Computed properties of W3ReSe6Te2 (Pmm2)

W3ReSe6Te2 was built from W3MoSe6Te2 (Pmm2; itself made from WSe2 by substitution) by replacing Mo by Re.

We optimised the atoms and lattice with plane-wave PBE+D3(BJ) in VASP, keeping the symmetry.

Computing times, on virtual CPUs of a shared server
Method | k-points | One run
PBE+D3(BJ) (VASP) | 9×3×5 | not given
r2SCAN (GPAW) | 9×3×5 | 3.5 min on 8 CPUs
One run is the wall time to compute the 12-atom cell from scratch, at fixed geometry with those k-points, plus any analysis of its bands, orbitals and charges, which differs between methods.

The density of states is a broadened average over interpolated bands, and can be 20% or more from the value at the Fermi level itself.

The crystal is orthorhombic (Pmm2). Its primitive cell in extended XYZ format, in Å:
12
Lattice="0 0 -3.3394 0 13.0512 0 5.7721 0 0" pbc="T T T"
Se 0.945 11.353 0
Se 1.95 4.945 -1.67
Se 0.945 1.698 0
Se 1.95 8.106 -1.67
Se 4.836 4.803 0
Se 4.836 8.249 0
Re 0.869 6.526 0
Te 3.811 11.19 -1.67
Te 3.811 1.862 -1.67
W 1.837 0 -1.67
W 4.843 0 0
W 3.998 6.526 -1.67

Method | Formation energy (eV/atom) | Volume per atom (Å³) | Density of states within 0.4 eV of E_F (states/eV per atom)
PBE+D3(BJ) | −0.305 | 20.96 | 0.23

It has no band gap in PBE+D3(BJ), and the states at the Fermi level are mainly Re d and W d.